Relaxed structures: TiCoSb

Hydrostatic pressure was applied to TiCoSb. The atoms and the lattice relaxed at each pressure.

TiCoSb (F-43m), relaxed in LDA+U+SOC (VASP):
{"group": "F-43m", "cell": {"a": 5.736}, "sites": [["Co", "4d", 0.25, 0.25, 0.75], ["Sb", "4b", 0, 0, 0.5], ["Ti", "4a", 0, 0, 0]]}

TiCoSb (F-43m), relaxed in rev-vdW-DF2 (CP2K):
{"group": "F-43m", "cell": {"a": 5.899}, "sites": [["Co", "4d", 0.25, 0.25, 0.75], ["Sb", "4b", 0, 0, 0.5], ["Ti", "4a", 0, 0, 0]]}

TiCoSb (F-43m), at 2 GPa, relaxed in r2SCAN (our DFT code):
{"group": "F-43m", "cell": {"a": 5.828}, "sites": [["Co", "4d", 0.25, 0.25, 0.75], ["Sb", "4b", 0, 0, 0.5], ["Ti", "4a", 0, 0, 0]]}

TiCoSb (F-43m), at 2 GPa, relaxed in LDA+U+SOC (VASP):
{"group": "F-43m", "cell": {"a": 5.714}, "sites": [["Co", "4c", 0.25, 0.25, 0.25], ["Sb", "4b", 0, 0, 0.5], ["Ti", "4a", 0, 0, 0]]}

TiCoSb (F-43m), at 2 GPa, relaxed in r2SCAN+rVV10 (VASP):
{"group": "F-43m", "cell": {"a": 5.818}, "sites": [["Co", "4c", 0.25, 0.25, 0.25], ["Sb", "4b", 0, 0, 0.5], ["Ti", "4a", 0, 0, 0]]}

TiCoSb (F-43m), at 2 GPa, relaxed in rev-vdW-DF2 (CP2K):
{"group": "F-43m", "cell": {"a": 5.872}, "sites": [["Co", "4d", 0.25, 0.25, 0.75], ["Sb", "4b", 0, 0, 0.5], ["Ti", "4a", 0, 0, 0]]}

TiCoSb (F-43m), at 4 GPa, relaxed in r2SCAN (our DFT code):
{"group": "F-43m", "cell": {"a": 5.805}, "sites": [["Co", "4c", 0.25, 0.25, 0.25], ["Sb", "4b", 0, 0, 0.5], ["Ti", "4a", 0, 0, 0]]}

TiCoSb (F-43m), at 4 GPa, relaxed in LDA+U+SOC (VASP):
{"group": "F-43m", "cell": {"a": 5.693}, "sites": [["Co", "4c", 0.25, 0.25, 0.25], ["Sb", "4b", 0, 0, 0.5], ["Ti", "4a", 0, 0, 0]]}

TiCoSb (F-43m), at 4 GPa, relaxed in r2SCAN+rVV10 (VASP):
{"group": "F-43m", "cell": {"a": 5.796}, "sites": [["Co", "4c", 0.25, 0.25, 0.25], ["Sb", "4b", 0, 0, 0.5], ["Ti", "4a", 0, 0, 0]]}

TiCoSb (F-43m), at 4 GPa, relaxed in rev-vdW-DF2 (CP2K):
{"group": "F-43m", "cell": {"a": 5.847}, "sites": [["Co", "4c", 0.25, 0.25, 0.25], ["Sb", "4b", 0, 0, 0.5], ["Ti", "4a", 0, 0, 0]]}

TiCoSb (F-43m), at 6 GPa, relaxed in r2SCAN (our DFT code):
{"group": "F-43m", "cell": {"a": 5.783}, "sites": [["Co", "4c", 0.25, 0.25, 0.25], ["Sb", "4b", 0, 0, 0.5], ["Ti", "4a", 0, 0, 0]]}

TiCoSb (F-43m), at 6 GPa, relaxed in PBEsol (our DFT code):
{"group": "F-43m", "cell": {"a": 5.75}, "sites": [["Co", "4d", 0.25, 0.25, 0.75], ["Sb", "4b", 0, 0, 0.5], ["Ti", "4a", 0, 0, 0]]}

TiCoSb (F-43m), at 6 GPa, relaxed in LDA+U+SOC (VASP):
{"group": "F-43m", "cell": {"a": 5.673}, "sites": [["Co", "4c", 0.25, 0.25, 0.25], ["Sb", "4b", 0, 0, 0.5], ["Ti", "4a", 0, 0, 0]]}

TiCoSb (F-43m), at 6 GPa, relaxed in r2SCAN+rVV10 (VASP):
{"group": "F-43m", "cell": {"a": 5.774}, "sites": [["Co", "4c", 0.25, 0.25, 0.25], ["Sb", "4b", 0, 0, 0.5], ["Ti", "4a", 0, 0, 0]]}

TiCoSb (F-43m), at 6 GPa, relaxed in rev-vdW-DF2 (CP2K):
{"group": "F-43m", "cell": {"a": 5.824}, "sites": [["Co", "4c", 0.25, 0.25, 0.25], ["Sb", "4b", 0, 0, 0.5], ["Ti", "4a", 0, 0, 0]]}
